Computed properties of LaAg2SnGe (I4mm)

The starting structure is a calculated one from the Open Quantum Materials Database.

The geometry is from r2SCAN (500 eV cutoff) under symmetry constraints. Values from PBEsol follow a separate relaxation.

Computing times, on virtual CPUs of a shared Intel Xeon server
Method | k-points | One run
r2SCAN | 8×8×8 | 1.8 min on 1 CPU
PBEsol | 8×8×8 | 58 s on 1 CPU
r2SCAN+SOC | 8×8×8 | 3.3 min on 1 CPU
HSE06 | 7×7×7 | 1.8 min on 4 CPUs
HISS | 7×7×7 | 2.4 min on 4 CPUs
One run is the wall time to compute the 5-atom cell from scratch, at fixed geometry with those k-points, plus any analysis of its bands, orbitals and charges, which differs between methods.

The plasma energy is the unscreened one, from the bands' slopes on the Fermi surface, which was sampled on a fine grid of its own, and not on the k-mesh. It is not the plasmon's energy, which is shifted by transitions between bands. Among metals that have been measured, Drude fits to optical data mostly come within 10% of such values for simple and noble metals. They are up to about 40% lower for transition metals and their compounds, and lower still for strongly correlated ones. The mean over directions is a root mean square. The resistivity is only the part that phonons cause in a perfect, ordered crystal, by the Boltzmann equation with harmonic phonons and no thermal expansion. In tests, half of 74 compounds measured 1.1 to 2 times r2SCAN's value, or 1.2 to 2.1 times PBEsol's, in part from their defects. A quarter measured more, carbides often several times as much, and a few about a third less than was computed. The mean over directions is the inverse of the mean conductivity, and is near a polycrystal's value.

The crystal is tetragonal (I4mm). Its primitive cell in fractional coordinates:
a, b, c = 4.454, 4.454, 6.551 Å; α, β, γ = 109.87°, 70.13°, 90°
Ge 0.6075 0.3925 0.7849
Ag 0.7343 0.7657 0.5315
Ag 0.2343 0.2657 0.5315
Sn 0.3785 0.6215 0.243
La 0.0009 0.9991 0.9982

Property | r2SCAN | PBEsol
Formation energy (eV/atom) | −0.482 | −0.492
Volume per atom (Å³) | 22.79 | 21.98
Resistivity from phonons at 300 K (mean over directions), in μΩ cm | 20.5 | 19.5
Drude plasma energy (mean over directions), in eV | 3.99 | 3.96

It has no band gap in r2SCAN. It has none in HSE06 or HISS either.

At 0 K, r2SCAN finds no imaginary vibration in a supercell of 135 atoms.